Computed properties of Pr2VCrO6 (P4/mmm)

The starting structure is that of PrCrO3 (Pm-3m), with half of the Cr replaced by V in one ordered arrangement.

PBE: plane-wave DFT (VASP), gave the structure
SevenNet-0: machine-learned potential, relaxed for itself
TPSS: meta-GGA DFT (VASP), at the PBE geometry

Computing times, on virtual CPUs of a shared server
Method | k-points | One run
PBE (VASP) | 9×9×5 | 5.1 min on 8 CPUs
TPSS (VASP) | 9×9×5 | 32 min on 6 CPUs
SevenNet-0 | n/a | under 1 s on 1 CPU
One run is the wall time to compute the 10-atom cell from scratch, at fixed geometry with those k-points, plus any analysis of its bands, orbitals and charges, which differs between methods.

A machine-learned potential finds that this structure, once disturbed, distorts and gains at least 128 meV per atom. The density of states is a broadened average over interpolated bands, and can be 20% or more from the value at the Fermi level itself. PBE often misses the gap of magnetic compounds like this one. PBE: The 4f electrons are frozen in the core as in Lu3+, so there are no 4f levels or moments; without U the 4f levels lie too near the Fermi level. TPSS: The 4f electrons are frozen in the core as in Lu3+, so there are no 4f levels or moments; without U the 4f levels lie too near the Fermi level. The spins were started parallel, and another order may lie lower.

Formation energy (eV/atom): PBE gives −2.756
Spin moment per atom (μB): PBE gives 0.89, TPSS gives 0.90
Volume per atom (Å³): PBE gives 11.65, SevenNet-0 gives 12.20
Density of states at E_F (states/eV per atom): PBE gives 1.83, TPSS gives 0.63

It has no band gap in PBE, and the states at the Fermi level are mainly Pr f.

At 0 K, SevenNet-0 finds it unstable, with imaginary vibration at the zone centre (down to 103i cm⁻¹).

data_Pr2VCrO6
_symmetry_space_group_name_H-M 'P4/mmm'
_symmetry_Int_Tables_number 123
_cell_length_a 3.868
_cell_length_b 3.868
_cell_length_c 7.785
_cell_angle_alpha 90
_cell_angle_beta 90
_cell_angle_gamma 90
loop_
_atom_site_label
_atom_site_fract_x
_atom_site_fract_y
_atom_site_fract_z
O1 0.5 0.5 0.2507
O2 0 0.5 0
O3 0 0.5 0.5
V1 0.5 0.5 0
Cr1 0.5 0.5 0.5
Pr1 0 0 0.255